Computed properties of Ni5Ga2Sb (I4/mmm)

The starting structure is a calculated one from the Alexandria database (agm005963630).

How was it computed?
Our DFT code relaxed the cell in r2SCAN, with our DFT code's soft PAW datasets, plane waves to 500 eV, Gaussian smearing of 0.1 eV. That geometry also served for the hybrid HSE06 (our DFT code). A copy was also relaxed with PBEsol (our DFT code) and the machine-learned potential SevenNet-0.

Computing times, on virtual CPUs of a shared AMD EPYC server
Method | k-points | One run
r2SCAN (our DFT code) | 11×11×11 | 68 s on 1 CPU
r2SCAN (VASP) | 11×11×11 | not given
PBEsol (our DFT code) | 11×11×11 | 55 s on 1 CPU
rMS-RPBEl (VASP) | 11×11×11 | not given
r2SCAN+rVV10 (our DFT code) | 11×11×11 | 46 s on 1 CPU
HSE06 (our DFT code) | 10×10×10 | 40 s on 16 CPUs
SevenNet-0 | n/a | under 1 s on 1 CPU
PBEsol+DMFT (w2dynamics) | 10×10×10 | not given
One run is the wall time to compute the 8-atom cell from scratch, at fixed geometry with those k-points, plus any analysis of its bands, orbitals and charges, which differs between methods. DMFT's k-points and times are for primitive cells, which can have fewer atoms, and one run covers its bands and all the iterations of its loop.

The properties listed below are for a state with no moment on Ni. HSE06 tends to make a metal's bands too wide and its moments too large, so a GGA is often nearer to measurement. The density of states is a broadened average over interpolated bands, and can be 20% or more from the value at the Fermi level itself. A review of the runs doubts the density of states, as the average over energy may be far from the value at the Fermi level itself, and can even change the other way.

What does the calculation predict?
Formation energy (eV/atom): r2SCAN gives −0.225, PBEsol gives −0.291, SevenNet-0 gives −0.288
Volume per atom (Å³): r2SCAN gives 12.28, PBEsol gives 12.18, SevenNet-0 gives 12.75
Bulk modulus (GPa): PBEsol gives 182, SevenNet-0 gives 163
Density of states at E_F (states/eV per atom): r2SCAN gives 0.52, HSE06 gives 0.39, PBEsol gives 0.53
Shear modulus (GPa): PBEsol gives 65, SevenNet-0 gives 37
Debye temperature from elasticity (K): PBEsol gives 381, SevenNet-0 gives 290
Highest phonon at Γ (cm⁻¹): PBEsol gives 260, SevenNet-0 gives 249

It has no band gap in r2SCAN, and the states at the Fermi level are mainly Ni d. It has none in HSE06 either. Dynamical mean-field theory (PBEsol+DMFT in w2dynamics; U = 8.5 eV and J = 0.93 eV on Ni d; a static U of 2 eV on Sb p) describes the paramagnet at 600 K. Such results depend on U and J, and some true Mott insulators stay metals. The paramagnet is a Fermi liquid. It has a mass enhancement of 1.4 and no large unscreened d moment.

What is known of its stability?
At 0 K, PBEsol finds no imaginary vibration at the zone centre.

Where are the atoms?
data_Ni5Ga2Sb
_symmetry_space_group_name_H-M 'I4/mmm'
_symmetry_Int_Tables_number 139
_cell_length_a 3.741
_cell_length_b 3.741
_cell_length_c 14.039
_cell_angle_alpha 90
_cell_angle_beta 90
_cell_angle_gamma 90
loop_
_atom_site_label
_atom_site_fract_x
_atom_site_fract_y
_atom_site_fract_z
Ni1 0 0 0
Ni2 0 0.5 0.1317
Ga1 0 0 0.2449
Sb1 0 0 0.5